Trigonal RhCoNi from first principles

RhCoNi was modelled from RhCoCu (P3m1; itself made from Rh by substitution) by replacing Cu by Ni.

Method
We optimised the atoms and lattice with plane-wave PBEsol in VASP, keeping the symmetry. We then ran r2SCAN (VASP) on the result. For comparison we relaxed it with the machine-learned potential MACE-MPA-0.

Computing times, on virtual CPUs of a shared server
Method | k-points | One run
PBEsol (VASP) | 16×16×6 | 2.1 min on 1 CPU
r2SCAN (VASP) | 16×16×6 | 8.2 min on 2 CPUs
MACE-MPA-0 | n/a | under 1 s on 1 CPU
One run is the wall time to compute the 3-atom cell from scratch, at fixed geometry with those k-points, plus any analysis of its bands, orbitals and charges, which differs between methods.

The plasma energy is the unscreened one, from the bands' slopes on the Fermi surface, which was sampled on a fine grid of its own, and not on the k-mesh. It is not the plasmon's energy, which is shifted by transitions between bands. Among metals that have been measured, Drude fits to optical data mostly come within 10% of such values for simple and noble metals. They are up to about 40% lower for transition metals and their compounds, and lower still for strongly correlated ones. The mean over directions is a root mean square. Bulk RhCoNi was computed with parallel spins. At its relaxed geometry under PBEsol, the lower of two antiparallel starts ends within 15 meV per magnetic atom, so the true order is left open.

Structure
The crystal is trigonal (P3m1). Its primitive cell in POSCAR format:
RhCoNi
1.0
2.5701 0 0
-1.2851 2.2258 0
0 0 6.1479
Co Ni Rh
1 1 1
Direct
0 0 0.0075
0.3333 0.6667 0.3229
0.6667 0.3333 0.6696

Properties
Method | Formation energy (eV/atom) | Spin moment per atom (μB) | Volume per atom (Å³) | Drude plasma energy (mean over directions), in eV
PBEsol | 0.077 | 0.99 | 11.72 | 6.44
MACE-MPA-0 | 0.065 | n/a | 12.32 | n/a
r2SCAN | n/a | 1.13 | n/a | n/a

It has no band gap in PBEsol, and the states at the Fermi level are mainly Co d, Ni d and Rh d.

Stability
At 0 K, MACE-MPA-0 finds no imaginary vibration in a supercell of 48 atoms. In PBEsol it is unstable against its elements.